Relaxed structures: CdZn4O5

Films of CdZn4O5 with (100) faces were cut to different thicknesses. Each has the bulk's composition, and bare surfaces. Indices refer to the conventional cell of the ordered crystal (I-4). On the cubic axes of the simpler crystal in which Zn and Cd aren't told apart, (100) is of the type {310}. The in-plane lattice was held at the bulk's, and all atoms relaxed.

CdZn4O5 (I-4), relaxed in HSE06:
{"group": "I-4", "cell": {"a": 7.363, "c": 4.681}, "sites": [["Cd", "2d", 0, 0.5, 0.75], ["O", "2a", 0, 0, 0], ["O", "8g", 0.1099, 0.7138, 0.4767], ["Zn", "8g", 0.0982, 0.195, 0.2509]]}

CdZn4O5 (I-4), relaxed in PBEsol:
{"group": "I-4", "cell": {"a": 7.326, "c": 4.661}, "sites": [["Cd", "2d", 0, 0.5, 0.75], ["O", "2a", 0, 0, 0], ["O", "8g", 0.1102, 0.7146, 0.4755], ["Zn", "8g", 0.0983, 0.1948, 0.2505]]}

CdZn4O5 (I-4), relaxed in r2SCAN:
{"group": "I-4", "cell": {"a": 7.335, "c": 4.671}, "sites": [["Cd", "2d", 0, 0.5, 0.75], ["O", "2a", 0, 0, 0], ["O", "8g", 0.1106, 0.7148, 0.4749], ["Zn", "8g", 0.0982, 0.1946, 0.2507]]}

CdZn4O5 (I-4), relaxed in r2SCAN+D4:
{"group": "I-4", "cell": {"a": 7.312, "c": 4.658}, "sites": [["Cd", "2d", 0, 0.5, 0.75], ["O", "2a", 0, 0, 0], ["O", "8g", 0.1106, 0.7149, 0.4748], ["Zn", "8g", 0.0983, 0.1945, 0.2507]]}

The (100) surface of CdZn4O5 (I-4), 3.7 Å film, relaxed in HSE06:
10
Lattice="7.3629 0 0 0 4.6811 0 0 0 16.1438" pbc="T T F"
O 5.864 2.788 6.844
O 1.659 0.095 7.193
Zn 5.424 1.09 7.378
Zn 2.566 3.244 7.497
O 3.681 1.873 8.072
Cd 0 3.588 8.072
Zn 4.797 3.244 8.647
Zn 1.939 1.09 8.765
O 5.704 0.095 8.951
O 1.499 2.788 9.3

The (100) surface of CdZn4O5 (I-4), 3.7 Å film, relaxed in PBEsol:
10
Lattice="7.3259 0 0 0 4.6607 0 0 0 16.1438" pbc="T T F"
O 5.837 2.769 6.793
O 1.625 0.085 7.154
Zn 5.468 1.106 7.448
Zn 2.574 3.263 7.527
O 3.663 1.857 8.072
Cd 0 3.505 8.072
Zn 4.751 3.263 8.617
Zn 1.858 1.106 8.696
O 5.701 0.085 8.99
O 1.489 2.769 9.351

The (100) surface of CdZn4O5 (I-4), 3.7 Å film, relaxed in r2SCAN:
10
Lattice="7.3347 0 0 0 4.6705 0 0 0 16.1438" pbc="T T F"
O 5.833 2.78 6.809
O 1.642 0.091 7.18
Zn 5.439 1.099 7.408
Zn 2.576 3.259 7.52
O 3.667 1.861 8.072
Cd 0 3.53 8.072
Zn 4.759 3.259 8.624
Zn 1.896 1.099 8.736
O 5.693 0.091 8.964
O 1.502 2.78 9.335

The (100) surface of CdZn4O5 (I-4), 3.7 Å film, relaxed in r2SCAN+D4:
10
Lattice="7.3121 0 0 0 4.6579 0 0 0 16.1438" pbc="T T F"
O 5.81 2.778 6.806
O 1.636 0.094 7.174
Zn 5.423 1.094 7.406
Zn 2.572 3.249 7.502
O 3.656 1.853 8.072
Cd 0 3.515 8.072
Zn 4.74 3.249 8.642
Zn 1.889 1.094 8.738
O 5.677 0.094 8.97
O 1.502 2.778 9.338

The (100) surface of CdZn4O5 (I-4), 7.3 Å film, relaxed in HSE06:
20
Lattice="7.3629 0 0 0 4.6811 0 0 0 19.8069" pbc="T T F"
O 5.421 2.913 6.542
Zn 3.58 3.471 6.99
O 1.996 4.433 7.296
Zn 5.225 1.394 7.612
Cd 0.03 3.537 7.619
O 3.651 2.166 8.475
O 5.793 0.028 8.749
Zn 2.211 0.93 8.897
O 0.724 2.181 9.326
Zn 4.409 3.52 9.673
Zn 6.636 1.18 10.134
O 2.958 4.522 10.481
Zn 1.47 3.271 10.91
O 5.251 2.369 11.058
O 0.031 4.507 11.332
Cd 3.652 1.197 12.188
Zn 5.819 3.734 12.195
O 1.686 2.093 12.511
Zn 0.101 1.131 12.817
O 5.623 0.573 13.264

The (100) surface of CdZn4O5 (I-4), 7.3 Å film, relaxed in PBEsol:
20
Lattice="7.3259 0 0 0 4.6607 0 0 0 19.8069" pbc="T T F"
O 5.392 2.902 6.55
Zn 3.588 3.496 7.037
O 1.987 4.425 7.3
Zn 5.216 1.39 7.629
Cd 0.035 3.514 7.635
O 3.629 2.145 8.494
O 5.766 0.016 8.759
Zn 2.195 0.909 8.907
O 0.726 2.165 9.327
Zn 4.389 3.506 9.672
Zn 6.6 1.176 10.135
O 2.937 4.495 10.48
Zn 1.468 3.239 10.9
O 5.222 2.346 11.048
O 0.034 4.476 11.313
Cd 3.628 1.184 12.172
Zn 5.773 3.721 12.178
O 1.676 2.095 12.506
Zn 0.075 1.165 12.77
O 5.597 0.572 13.257

The (100) surface of CdZn4O5 (I-4), 7.3 Å film, relaxed in r2SCAN:
20
Lattice="7.3347 0 0 0 4.6705 0 0 0 19.8069" pbc="T T F"
O 5.399 2.901 6.548
Zn 3.592 3.491 7.021
O 2.002 4.434 7.308
Zn 5.212 1.386 7.619
Cd 0.036 3.525 7.621
O 3.639 2.157 8.493
O 5.766 0.019 8.755
Zn 2.203 0.922 8.911
O 0.724 2.172 9.325
Zn 4.396 3.513 9.678
Zn 6.606 1.177 10.129
O 2.944 4.507 10.482
Zn 1.464 3.257 10.896
O 5.236 2.355 11.051
O 0.028 4.493 11.314
Cd 3.631 1.189 12.186
Zn 5.79 3.721 12.188
O 1.665 2.098 12.498
Zn 0.076 1.156 12.786
O 5.603 0.566 13.259

The (100) surface of CdZn4O5 (I-4), 7.3 Å film, relaxed in r2SCAN+D4:
20
Lattice="7.3121 0 0 0 4.6579 0 0 0 19.8069" pbc="T T F"
O 5.389 2.891 6.546
Zn 3.586 3.485 7.023
O 2 4.427 7.308
Zn 5.201 1.379 7.619
Cd 0.041 3.514 7.619
O 3.631 2.152 8.493
O 5.751 0.015 8.756
Zn 2.198 0.919 8.914
O 0.721 2.168 9.324
Zn 4.384 3.503 9.679
Zn 6.584 1.174 10.128
O 2.935 4.497 10.483
Zn 1.458 3.248 10.893
O 5.218 2.344 11.051
O 0.025 4.481 11.314
Cd 3.616 1.185 12.188
Zn 5.767 3.708 12.188
O 1.656 2.098 12.499
Zn 0.07 1.156 12.784
O 5.58 0.563 13.261

The (100) surface of CdZn4O5 (I-4), 11.0 Å film, relaxed in HSE06:
30
Lattice="7.3629 0 0 0 4.6811 0 0 0 23.4699" pbc="T T F"
O 5.449 2.921 6.623
Zn 3.591 3.483 7.021
O 1.977 4.441 7.203
Cd 0.022 3.565 7.598
Zn 5.281 1.426 7.755
O 3.66 2.194 8.508
Zn 2.152 1 8.747
O 5.869 0.046 8.87
O 0.681 2.202 9.361
Zn 4.466 3.536 9.743
O 2.849 4.527 10.239
Zn 6.692 1.141 10.332
Zn 1.342 3.414 10.821
O 5.365 2.406 11.072
Cd 3.681 1.189 11.735
O 0 4.616 11.735
O 1.998 2.406 12.398
Zn 6.021 3.414 12.649
Zn 0.671 1.141 13.138
O 4.514 4.527 13.231
Zn 2.897 3.536 13.727
O 6.682 2.202 14.109
O 1.494 0.046 14.6
Zn 5.211 1 14.723
O 3.703 2.194 14.962
Zn 2.082 1.426 15.715
Cd 7.341 3.565 15.872
O 5.386 4.441 16.267
Zn 3.772 3.483 16.449
O 1.914 2.921 16.847

The (100) surface of CdZn4O5 (I-4), 11.0 Å film, relaxed in PBEsol:
30
Lattice="7.3259 0 0 0 4.6607 0 0 0 23.4699" pbc="T T F"
O 5.416 2.908 6.646
Zn 3.595 3.504 7.085
O 1.967 4.432 7.213
Cd 0.025 3.545 7.626
Zn 5.271 1.421 7.786
O 3.64 2.175 8.544
Zn 2.131 0.987 8.756
O 5.843 0.034 8.894
O 0.676 2.185 9.369
Zn 4.442 3.523 9.763
O 2.827 4.505 10.246
Zn 6.656 1.133 10.347
Zn 1.326 3.393 10.812
O 5.35 2.402 11.08
Cd 3.663 1.189 11.735
O 0 4.587 11.735
O 1.976 2.402 12.39
Zn 6 3.393 12.658
Zn 0.67 1.133 13.123
O 4.499 4.505 13.224
Zn 2.883 3.523 13.707
O 6.65 2.185 14.101
O 1.483 0.034 14.576
Zn 5.195 0.987 14.714
O 3.686 2.175 14.926
Zn 2.055 1.421 15.684
Cd 7.301 3.545 15.844
O 5.359 4.432 16.257
Zn 3.731 3.504 16.385
O 1.91 2.908 16.824

The (100) surface of CdZn4O5 (I-4), 11.0 Å film, relaxed in r2SCAN:
30
Lattice="7.3347 0 0 0 4.6705 0 0 0 23.4699" pbc="T T F"
O 5.421 2.906 6.641
Zn 3.598 3.497 7.066
O 1.982 4.439 7.218
Cd 0.026 3.553 7.611
Zn 5.268 1.418 7.778
O 3.649 2.186 8.544
Zn 2.139 0.995 8.757
O 5.844 0.037 8.891
O 0.674 2.191 9.363
Zn 4.449 3.532 9.766
O 2.828 4.513 10.245
Zn 6.665 1.136 10.343
Zn 1.322 3.403 10.81
O 5.363 2.409 11.081
Cd 3.667 1.197 11.735
O 0 4.602 11.735
O 1.972 2.409 12.389
Zn 6.012 3.403 12.66
Zn 0.669 1.136 13.127
O 4.507 4.513 13.225
Zn 2.886 3.532 13.703
O 6.66 2.191 14.106
O 1.49 0.037 14.579
Zn 5.196 0.995 14.712
O 3.686 2.186 14.925
Zn 2.066 1.418 15.692
Cd 7.308 3.553 15.859
O 5.353 4.439 16.252
Zn 3.736 3.497 16.404
O 1.913 2.906 16.829

The (100) surface of CdZn4O5 (I-4), 11.0 Å film, relaxed in r2SCAN+D4:
30
Lattice="7.3121 0 0 0 4.6579 0 0 0 23.4699" pbc="T T F"
O 5.409 2.895 6.646
Zn 3.593 3.49 7.075
O 1.98 4.432 7.222
Cd 0.03 3.545 7.613
Zn 5.257 1.412 7.787
O 3.641 2.181 8.555
Zn 2.132 0.993 8.765
O 5.829 0.032 8.899
O 0.669 2.185 9.364
Zn 4.437 3.524 9.777
O 2.818 4.501 10.249
Zn 6.645 1.131 10.347
Zn 1.314 3.393 10.807
O 5.35 2.403 11.087
Cd 3.656 1.196 11.735
O 0 4.588 11.735
O 1.962 2.403 12.383
Zn 5.998 3.393 12.663
Zn 0.667 1.131 13.123
O 4.494 4.501 13.22
Zn 2.875 3.524 13.693
O 6.643 2.185 14.106
O 1.483 0.032 14.571
Zn 5.18 0.993 14.705
O 3.671 2.181 14.915
Zn 2.055 1.412 15.682
Cd 7.282 3.545 15.857
O 5.332 4.432 16.248
Zn 3.719 3.49 16.395
O 1.903 2.895 16.824

The (100) surface of CdZn4O5 (I-4), 14.7 Å film, relaxed in HSE06:
40
Lattice="7.3629 0 0 0 4.6811 0 0 0 27.1329" pbc="T T F"
O 5.459 2.941 6.612
Zn 3.586 3.492 6.979
O 1.973 4.451 7.181
Cd 0.03 3.57 7.612
Zn 5.284 1.434 7.73
O 3.645 2.191 8.448
Zn 2.143 1.005 8.731
O 5.879 0.067 8.859
O 0.708 2.224 9.393
Zn 4.448 3.544 9.67
O 2.848 4.528 10.215
Zn 6.706 1.162 10.329
Zn 1.382 3.409 10.886
O 5.322 2.41 10.998
Cd 3.667 1.173 11.712
O 0.035 4.647 11.733
O 2.063 2.423 12.487
Zn 5.969 3.497 12.506
Zn 0.747 1.131 13.201
O 4.472 4.535 13.269
O 6.573 2.195 13.864
Zn 2.935 3.471 13.932
O 1.618 0.082 14.646
Zn 5.075 1.156 14.627
O 3.646 2.306 15.4
Cd 0.014 3.513 15.421
O 5.722 0.069 16.135
Zn 2.3 1.069 16.247
Zn 4.339 3.502 16.804
O 0.834 2.187 16.918
Zn 6.596 1.203 17.463
O 2.973 4.565 17.74
O 5.166 2.408 18.274
Zn 1.539 3.345 18.402
O 0.037 4.532 18.685
Zn 5.761 3.775 19.402
Cd 3.651 1.229 19.521
O 1.709 2.11 19.952
Zn 0.095 1.151 20.154
O 5.585 0.601 20.521

The (100) surface of CdZn4O5 (I-4), 14.7 Å film, relaxed in PBEsol:
40
Lattice="7.3259 0 0 0 4.6607 0 0 0 27.1329" pbc="T T F"
O 5.444 2.931 6.645
Zn 3.607 3.515 7.051
O 1.98 4.442 7.198
Cd 0.051 3.551 7.652
Zn 5.292 1.431 7.772
O 3.639 2.169 8.49
Zn 2.133 0.992 8.747
O 5.869 0.057 8.895
O 0.718 2.21 9.412
Zn 4.44 3.532 9.693
O 2.836 4.5 10.228
Zn 6.686 1.157 10.357
Zn 1.379 3.385 10.893
O 5.316 2.405 11.015
Cd 3.657 1.172 11.715
O 0.05 4.621 11.744
O 2.047 2.412 12.492
Zn 5.951 3.489 12.521
Zn 0.747 1.12 13.208
O 4.45 4.507 13.271
O 6.539 2.176 13.861
Zn 2.916 3.45 13.925
O 1.616 0.082 14.641
Zn 5.037 1.158 14.612
O 3.613 2.291 15.389
Cd 0.006 3.503 15.418
O 5.673 0.074 16.118
Zn 2.284 1.055 16.24
Zn 4.303 3.487 16.776
O 0.827 2.17 16.905
Zn 6.549 1.201 17.44
O 2.945 4.54 17.721
O 5.12 2.388 18.238
Zn 1.53 3.322 18.385
O 0.024 4.5 18.643
Zn 5.697 3.761 19.361
Cd 3.612 1.22 19.481
O 1.683 2.112 19.935
Zn 0.056 1.185 20.082
O 5.545 0.601 20.488

The (100) surface of CdZn4O5 (I-4), 14.7 Å film, relaxed in r2SCAN:
40
Lattice="7.3347 0 0 0 4.6705 0 0 0 27.1329" pbc="T T F"
O 5.439 2.928 6.638
Zn 3.6 3.507 7.028
O 1.984 4.448 7.199
Cd 0.042 3.557 7.636
Zn 5.279 1.427 7.761
O 3.637 2.18 8.487
Zn 2.131 1 8.745
O 5.861 0.061 8.89
O 0.708 2.215 9.407
Zn 4.435 3.54 9.692
O 2.829 4.51 10.223
Zn 6.686 1.158 10.351
Zn 1.369 3.395 10.89
O 5.319 2.413 11.011
Cd 3.654 1.177 11.713
O 0.043 4.636 11.744
O 2.043 2.425 12.492
Zn 5.957 3.493 12.519
Zn 0.746 1.125 13.207
O 4.457 4.516 13.271
O 6.545 2.181 13.862
Zn 2.921 3.461 13.926
O 1.625 0.09 14.641
Zn 5.045 1.158 14.614
O 3.624 2.301 15.389
Cd 0.013 3.512 15.42
O 5.683 0.077 16.122
Zn 2.298 1.06 16.243
Zn 4.317 3.493 16.782
O 0.838 2.175 16.91
Zn 6.567 1.205 17.44
O 2.959 4.55 17.726
O 5.141 2.396 18.243
Zn 1.536 3.335 18.388
O 0.031 4.515 18.646
Zn 5.723 3.762 19.372
Cd 3.626 1.222 19.497
O 1.684 2.113 19.934
Zn 0.068 1.172 20.105
O 5.563 0.593 20.495

The (100) surface of CdZn4O5 (I-4), 14.7 Å film, relaxed in r2SCAN+D4:
40
Lattice="7.3121 0 0 0 4.6579 0 0 0 27.1329" pbc="T T F"
O 5.426 2.918 6.649
Zn 3.593 3.5 7.042
O 1.98 4.441 7.208
Cd 0.045 3.547 7.645
Zn 5.266 1.421 7.776
O 3.627 2.175 8.501
Zn 2.122 0.998 8.757
O 5.845 0.057 8.904
O 0.703 2.21 9.415
Zn 4.422 3.532 9.706
O 2.817 4.498 10.232
Zn 6.664 1.153 10.362
Zn 1.361 3.384 10.894
O 5.304 2.406 11.021
Cd 3.641 1.175 11.718
O 0.044 4.623 11.75
O 2.033 2.42 12.493
Zn 5.941 3.484 12.524
Zn 0.745 1.121 13.21
O 4.442 4.503 13.27
O 6.526 2.174 13.863
Zn 2.911 3.45 13.923
O 1.623 0.091 14.64
Zn 5.027 1.155 14.609
O 3.612 2.294 15.383
Cd 0.015 3.504 15.414
O 5.664 0.077 16.112
Zn 2.295 1.055 16.239
Zn 4.304 3.482 16.771
O 0.839 2.169 16.901
Zn 6.547 1.203 17.427
O 2.953 4.539 17.718
O 5.123 2.385 18.229
Zn 1.534 3.326 18.376
O 0.029 4.504 18.631
Zn 5.702 3.75 19.357
Cd 3.611 1.218 19.488
O 1.676 2.112 19.924
Zn 0.063 1.171 20.091
O 5.542 0.589 20.484
